AuPd2NiSi4 (Pm)

AuPd2NiSi4 was built from PtPd2NiSi4 (Pm; itself made from PtSi by substitution) by replacing Pt by Au.

Method
The geometry is from PBEsol (420 eV cutoff) under symmetry constraints. Values from the machine-learned potential MACE-MPA-0 follow a separate relaxation.

Computing times, on virtual CPUs of a shared Intel Xeon (Granite Rapids) server
Method | k-points | One run
PBEsol | 4×10×4 | 2.1 min on 4 CPUs
r2SCAN | 4×10×4 | 4.7 min on 2 CPUs
MACE-MPA-0 | n/a | under 1 s on 1 CPU
One run is the wall time to compute the 16-atom cell from scratch, at fixed geometry with those k-points, plus any analysis of its bands, orbitals and charges, which differs between methods.

The density of states is a broadened average over interpolated bands, and can be 20% or more from the value at the Fermi level itself. The properties listed below are for a state with no moment on Ni.

Structure
The crystal is monoclinic (Pm). Its primitive cell in extended XYZ format, in Å:
16
Lattice="-0.7137 0 -8.0729 0 3.5124 0 8.1536 0 0.0032" pbc="T T T"
Si 2.699 0 -2.243
Si 4.649 1.756 -5.707
Si 1.803 0 -7.368
Si 5.584 1.756 -0.892
Si 6.597 0 -6.444
Si 0.896 1.756 -1.716
Si 6.417 0 -3.016
Si 1.111 1.756 -4.953
Ni 3.2 1.756 -0.783
Ni 0.555 0 -3.281
Pd 4.184 0 -7.338
Pd 7.34 0 -0.793
Pd 0.144 1.756 -7.309
Pd 6.942 1.756 -4.734
Au 2.856 0 -4.803
Au 4.542 1.756 -3.177

Stability
At 0 K, MACE-MPA-0 finds no imaginary vibration in a supercell of 64 atoms.

Properties
Formation energy (eV/atom): PBEsol gives −0.411, MACE-MPA-0 gives −0.348
Volume per atom (Å³): PBEsol gives 14.45, MACE-MPA-0 gives 14.63
Bulk modulus (GPa): MACE-MPA-0 gives 136
Density of states within 0.4 eV of E_F (states/eV per atom): PBEsol gives 0.35

It has no band gap in PBEsol.